Trigonal AuNbN2 from first principles

AuNbN2 was built from CuNbN2 (R-3m) by replacing Cu by Au.

HSE06: hybrid DFT (our DFT code), gave the structure
r2SCAN: meta-GGA DFT (our DFT code), relaxed for itself
RPA@r2SCAN: random-phase approximation (VASP), at the HSE06 geometry

Computing times, on virtual CPUs of a shared AMD EPYC server
Method | k-points | One run
HSE06 (our DFT code) | 9×9×9 | 50 s on 4 CPUs
HSE06 (VASP) | 5×5×5 | not given
r2SCAN (our DFT code) | 9×9×9 | 27 s on 1 CPU
SCAN (VASP) | 9×9×9 | not given
TM (VASP) | 9×9×9 | not given
PBEsol0 (our DFT code) | 5×5×5 | 26 s on 1 CPU
RPA@r2SCAN (VASP) | n/a | not given
One run is the wall time to compute the 4-atom cell from scratch, at fixed geometry with those k-points, plus any analysis of its bands, orbitals and charges, which differs between methods. Semilocal runs correct the energies, forces and stresses of HSE06 (VASP) for a coarse k-mesh, and a single run's time leaves them out. The RPA's time for a cell covers about twenty starts of its program, on the primitive cell and several k-meshes, which count as one run.

A machine-learned potential finds that this structure, once disturbed, distorts and gains at least 40 meV per atom. The RPA's numerical error is about 5 meV per atom in a crystal with a clear gap and 15 in one without, or at times three times that, so it doesn't resolve smaller differences.

The crystal is trigonal (R-3m). Its primitive cell in fractional coordinates:
a, b, c = 3.145, 3.145, 6.442 Å; α, β, γ = 104.13°, 90°, 120°
N 0.8894 0.7788 0.6682
N 0.1106 0.2212 0.3318
Au 0 0 0
Nb 0.5 0 0.5

Nb has 6 N at 2.09 Å.

Band gap (eV): HSE06 gives 0.75, r2SCAN gives 0.37
Formation energy (eV/atom): HSE06 gives −0.354, r2SCAN gives −0.477, RPA@r2SCAN gives −0.277
Volume per atom (Å³): HSE06 gives 13.24, r2SCAN gives 13.37
Harmonic-mean hole mass (m_e): r2SCAN gives 0.12

In HSE06 the gap is direct. In VASP, HSE06 gives a formation energy of −0.412 eV/atom. The hybrid PBEsol0 in our DFT code disagrees on the band gap, giving 1.11 eV. PBEsol in our DFT code disagrees on the band gap, giving 0.02 eV.

At 0 K, PBEsol in our DFT code finds no imaginary vibration at the zone centre, though the machine-learned potential PET-OMAD-S finds it unstable, with imaginary vibration in a supercell of 16 atoms (down to 137i cm⁻¹).